Relaxed structures: Ni5SnSe2

In Ni5SnSe2, a fraction x of the Sn atoms was replaced by Si. Every composition used one cell of 16 atoms with 2 of these sites, and the atoms and the lattice relaxed.

Ni5SnSe2 (Fmmm), relaxed in r2SCAN+rVV10 (VASP):
{"group": "Fmmm", "cell": {"a": 5.184, "b": 5.185, "c": 18.101}, "sites": [["Ni", "4a", 0, 0, 0], ["Ni", "16j", 0.25, 0.25, 0.1025], ["Se", "8i", 0, 0, 0.1804], ["Sn", "4b", 0, 0, 0.5]]}

Ni5SnSe2 (Fmmm), relaxed in rev-vdW-DF2 (VASP):
{"group": "Fmmm", "cell": {"a": 5.215, "b": 5.216, "c": 18.082}, "sites": [["Ni", "4a", 0, 0, 0], ["Ni", "16j", 0.25, 0.25, 0.1035], ["Se", "8i", 0, 0, 0.1827], ["Sn", "4b", 0, 0, 0.5]]}

Ni10SnSiSe4 (Cmmm), relaxed in rev-vdW-DF2 (VASP):
{"group": "Cmmm", "cell": {"a": 5.149, "b": 17.821, "c": 5.15}, "sites": [["Ni", "2a", 0, 0, 0], ["Ni", "2c", 0, 0.5, 0.5], ["Ni", "16r", 0.2416, 0.401, 0.2416], ["Se", "4i", 0, 0.1815, 0], ["Se", "4j", 0, 0.3185, 0.5], ["Si", "2b", 0, 0.5, 0], ["Sn", "2d", 0, 0, 0.5]]}

Ni5SiSe2 (I4/mmm), relaxed in r2SCAN+rVV10 (VASP):
{"group": "I4/mmm", "cell": {"a": 3.54, "c": 17.776}, "sites": [["Ni", "2a", 0, 0, 0], ["Ni", "8g", 0, 0.5, 0.0938], ["Se", "4e", 0, 0, 0.1782], ["Si", "2b", 0, 0, 0.5]]}

Ni5SiSe2 (I4/mmm), relaxed in rev-vdW-DF2 (VASP):
{"group": "I4/mmm", "cell": {"a": 3.56, "c": 17.751}, "sites": [["Ni", "2a", 0, 0, 0], ["Ni", "8g", 0, 0.5, 0.0952], ["Se", "4e", 0, 0, 0.181], ["Si", "2b", 0, 0, 0.5]]}
